Trigonal SrMgNiGa from first principles

The starting structure is a calculated one from the Alexandria database (agm005192384).

Structure relaxed by r2SCAN in our DFT code. Also run on that structure: the hybrid HSE06 (our DFT code). Relaxed separately: PBEsol (our DFT code) and the machine-learned potential SevenNet-l3i5.

Computing times, on virtual CPUs of a shared AMD EPYC server
Method | k-points | One run
r2SCAN (our DFT code) | 10×10×10 | 57 s on 1 CPU
r2SCAN (VASP) | 10×10×10 | not given
PBEsol (our DFT code) | 10×10×10 | 37 s on 1 CPU
r2SCAN (our DFT code, second run) | 10×10×10 | 1.9 min on 2 CPUs
MS-PBEl (VASP) | 10×10×10 | not given
HSE06 (our DFT code) | 10×10×10 | 69 s on 8 CPUs
HSE12s (our DFT code) | 10×10×10 | 64 s on 8 CPUs
SevenNet-l3i5 | n/a | under 1 s on 1 CPU
One run is the wall time to compute the 4-atom cell from scratch, at fixed geometry with those k-points, plus any analysis of its bands, orbitals and charges, which differs between methods.

The properties listed below are for a state with no moment on Ni. The Fermi velocity is from interpolated bands, which at times puts it 10 to 20% too low. HSE06 tends to make a metal's bands too wide and its moments too large, so a GGA is often nearer to measurement. The density of states is a broadened average over interpolated bands, and can be 20% or more from the value at the Fermi level itself.

data_SrMgNiGa
_symmetry_space_group_name_H-M 'R3m'
_symmetry_Int_Tables_number 160
_cell_length_a 4.278
_cell_length_b 4.278
_cell_length_c 17.622
_cell_angle_alpha 90
_cell_angle_beta 90
_cell_angle_gamma 120
loop_
_atom_site_label
_atom_site_fract_x
_atom_site_fract_y
_atom_site_fract_z
Mg1 0 0 0.8144
Ni1 0 0 0.5372
Ga1 0 0 0.2097
Sr1 0 0 0.0007

Property | Method and value
Formation energy (eV/atom) | r2SCAN gives −0.238, PBEsol gives −0.232, SevenNet-l3i5 gives −0.271
Volume per atom (Å³) | r2SCAN gives 23.28, PBEsol gives 22.72, SevenNet-l3i5 gives 23.00
Bulk modulus (GPa) | PBEsol gives 43, SevenNet-l3i5 gives 47
Density of states at E_F (states/eV per atom) | r2SCAN gives 0.51, HSE06 gives 0.44, PBEsol gives 0.58
Shear modulus (GPa) | PBEsol gives 23, SevenNet-l3i5 gives 20
Debye temperature from elasticity (K) | PBEsol gives 267, SevenNet-l3i5 gives 254
Highest phonon at Γ (cm⁻¹) | PBEsol gives 258, SevenNet-l3i5 gives 255
Mean Fermi velocity (10⁵ m/s) | r2SCAN gives 5.4, HSE06 gives 6.6, PBEsol gives 5.0

It has no band gap in r2SCAN. It has none in HSE06 or HSE12s either.

At 0 K, PBEsol finds no imaginary vibration at the zone centre.